Relaxed structures: Cu3VSe4

One point defect at a time was put into Cu3VSe4: Cu vacancy; V-on-Cu antisite; H interstitial. The perfect cell has 32 atoms. Its lattice was held, and the atoms relaxed.

A neutral Cu vacancy in Cu3VSe4 (P-43m), 32-atom cell, relaxed in PBEsol (VASP):
{"group": "I-42m", "cell": {"a": 11.036, "c": 11.036}, "sites": [["Cu", "2b", 0, 0, 0.5], ["Cu", "4c", 0, 0.5, 0], ["Cu", "16j", 0.0034, 0.2483, 0.2492], ["Se", "8i", 0.1166, 0.1166, 0.123], ["Se", "8i", 0.1232, 0.1232, 0.6271], ["Se", "16j", 0.1215, 0.3762, 0.8722], ["V", "4d", 0, 0.5, 0.25], ["V", "4e", 0, 0, 0.2498]]}

A neutral V-on-Cu antisite in Cu3VSe4 (P-43m), 32-atom cell, spin-polarized, relaxed in PBEsol (VASP):
{"group": "I-42m", "cell": {"a": 11.036, "c": 11.036}, "sites": [["Cu", "2b", 0, 0, 0.5], ["Cu", "4c", 0, 0.5, 0], ["Cu", "16j", 0.0021, 0.2502, 0.7506], ["Se", "8i", 0.1235, 0.1235, 0.6256], ["Se", "8i", 0.1249, 0.1249, 0.1249], ["Se", "16j", 0.1219, 0.3758, 0.3727], ["V", "2a", 0, 0, 0], ["V", "4d", 0, 0.5, 0.25], ["V", "4e", 0, 0, 0.2526]]}

A neutral H interstitial in Cu3VSe4 (P-43m), 32-atom cell, spin-polarized, relaxed in PBEsol (VASP):
33
Lattice="-5.5181 -5.5181 -5.5181 -5.5181 5.5181 5.5181 -5.5181 5.5181 -5.5181" pbc="T T T"
Cu -10.982 -0.01 -8.276
Se -9.638 -1.371 -6.868
Se -6.848 1.376 -6.848
Cu -10.976 2.72 -5.595
V -11.003 -0.014 -5.521
Cu -8.244 -0.007 -5.509
V -16.512 5.51 -5.51
V -10.944 5.503 -5.503
Cu -8.209 5.497 -5.497
H -13.795 4.328 -4.328
Se -6.838 -1.359 -4.151
Se -9.651 1.356 -4.167
Se -12.231 4.054 -4.054
Se -6.82 4.148 -4.148
Cu -11.01 0.004 -2.763
Cu -5.49 0.001 -2.75
Cu -10.976 5.595 -2.72
Se -9.652 -1.366 -1.378
Se -4.092 -1.36 -1.375
Se -9.651 4.167 -1.356
Se -6.848 6.848 -1.376
Se -12.357 1.344 -1.344
Se -6.851 1.348 -1.348
Cu -8.289 0.029 -0.029
Cu -11.01 2.763 -0.004
Cu -5.49 2.75 -0.001
V -11.003 5.521 0.014
Cu -8.244 5.509 0.007
Cu -10.982 8.276 0.01
Se -9.652 1.378 1.366
Se -4.092 1.375 1.36
Se -6.838 4.151 1.359
Se -9.638 6.868 1.371
